Relaxed structures: Ca2Mn3O8

In Ca2Mn3O8, a fraction x of the Ca atoms was replaced by Mg. Every composition used one cell of 13 atoms with 2 of these sites, and the atoms and the lattice relaxed.

Ca2Mn3O8 (C2/m), spin-polarized, relaxed in r2SCAN (VASP):
{"group": "C2/m", "cell": {"a": 11.05, "b": 5.833, "c": 4.941, "beta": 109.6}, "sites": [["Ca", "4i", 0.2249, 0.5, 0.6666], ["Mn", "2c", 0, 0, 0.5], ["Mn", "4g", 0, 0.259, 0], ["O", "4i", 0.0962, 0, 0.9019], ["O", "4i", 0.1026, 0.5, 0.9585], ["O", "8j", 0.0999, 0.2224, 0.3911]]}

Ca2Mn3O8 (C2/m), spin-polarized, relaxed in PBE (CP2K):
{"group": "C2/m", "cell": {"a": 11.12, "b": 5.92, "c": 5.006, "beta": 109.72}, "sites": [["Ca", "4i", 0.2229, 0.5, 0.6647], ["Mn", "2c", 0, 0, 0.5], ["Mn", "4g", 0, 0.2591, 0], ["O", "4i", 0.0966, 0, 0.9023], ["O", "4i", 0.103, 0.5, 0.9608], ["O", "8j", 0.1006, 0.2213, 0.3907]]}

CaMgMn3O8 (Cm), spin-polarized, relaxed in PBEsol (VASP):
{"group": "Cm", "cell": {"a": 10.486, "b": 5.762, "c": 4.872, "beta": 109.23}, "sites": [["Ca", "2a", 0.2233, 0.5, 0.6575], ["Mg", "2a", 0.279, 0, 0.346], ["Mn", "2a", 0.0003, 0, 0.4985], ["Mn", "4b", 0.4979, 0.2408, 0.0005], ["O", "2a", 0.0995, 0, 0.9034], ["O", "2a", 0.1036, 0.5, 0.9593], ["O", "2a", 0.3923, 0, 0.0679], ["O", "2a", 0.3983, 0.5, 0.0966], ["O", "4b", 0.1087, 0.2135, 0.3857], ["O", "4b", 0.3952, 0.2647, 0.5992]]}

Mg2Mn3O8 (C2/m), spin-polarized, relaxed in r2SCAN (VASP):
{"group": "C2/m", "cell": {"a": 10.114, "b": 5.678, "c": 4.809, "beta": 108.87}, "sites": [["Mg", "4i", 0.2224, 0.5, 0.6478], ["Mn", "2c", 0, 0, 0.5], ["Mn", "4g", 0, 0.2604, 0], ["O", "4i", 0.1047, 0, 0.9065], ["O", "4i", 0.1071, 0.5, 0.9264], ["O", "8j", 0.1134, 0.2268, 0.3965]]}
